CoPt2AgAl4 (Pmmm)

The starting structure is that of CoNiAl2 (P4/mmm), with Ni replaced by Pt and half of the Co replaced by Ag in one ordered arrangement.

Method
Our DFT code relaxed the cell in PBEsol, with our DFT code's soft PAW datasets, plane waves to 420 eV, Gaussian smearing of 0.1 eV. A copy was also relaxed with the hybrid HSE06 (our DFT code) and the machine-learned potential MACE-MPA-0.

Computing times, on virtual CPUs of a shared AMD EPYC server
Method | k-points | One run
PBEsol (our DFT code) | 12×6×6 | 84 s on 1 CPU
r2SCAN (VASP) | 12×6×6 | not given
mBEEF (VASP) | 12×6×6 | not given
HSE06 (our DFT code) | 10×5×5 | 63 s on 6 CPUs
MACE-MPA-0 | n/a | under 1 s on 1 CPU
PBEsol+DMFT (w2dynamics) | 12×6×6 | not given
One run is the wall time to compute the 8-atom cell from scratch, at fixed geometry with those k-points, plus any analysis of its bands, orbitals and charges, which differs between methods. DMFT's k-points and times are for primitive cells, which can have fewer atoms, and one run covers its bands and all the iterations of its loop.

A machine-learned potential finds that this structure, once disturbed, distorts and gains at least 9 meV per atom. HSE06 tends to make a metal's bands too wide and its moments too large, so a GGA is often nearer to measurement. Bulk CoPt2AgAl4 was computed with parallel spins. At its relaxed geometry under PBEsol, one antiparallel start ends within 15 meV per magnetic atom, so the true order is left open.

Structure
data_CoPt2AgAl4
_symmetry_space_group_name_H-M 'Pmmm'
_symmetry_Int_Tables_number 47
_cell_length_a 2.984
_cell_length_b 5.786
_cell_length_c 6.464
_cell_angle_alpha 90
_cell_angle_beta 90
_cell_angle_gamma 90
loop_
_atom_site_label
_atom_site_fract_x
_atom_site_fract_y
_atom_site_fract_z
Al1 0 0.2438 0.2314
Co1 0.5 0 0
Ag1 0.5 0 0.5
Pt1 0.5 0.5 0
Pt2 0.5 0.5 0.5

Properties
Property | PBEsol | HSE06 | MACE-MPA-0
Formation energy (eV/atom) | −0.614 | n/a | −0.608
Spin moment per atom (μB) | 0.09 | 0.20 | n/a
Volume per atom (Å³) | 13.95 | n/a | 14.22
Bulk modulus (GPa) | n/a | n/a | 168

It has no band gap in PBEsol. It has none in HSE06 either. The force field EAM has no result, as it relaxes the crystal to another structure. Dynamical mean-field theory (PBEsol+DMFT in w2dynamics; U = 7.3 eV and J = 0.88 eV on Co d) describes the paramagnet at 600 K. Such results depend on U and J. The paramagnet is a Fermi liquid. It has a mass enhancement of 1.5 and no large unscreened d moment.

Stability
At 0 K, MACE-MPA-0 finds it unstable, with imaginary vibration in a supercell of 16 atoms (down to 33i cm⁻¹).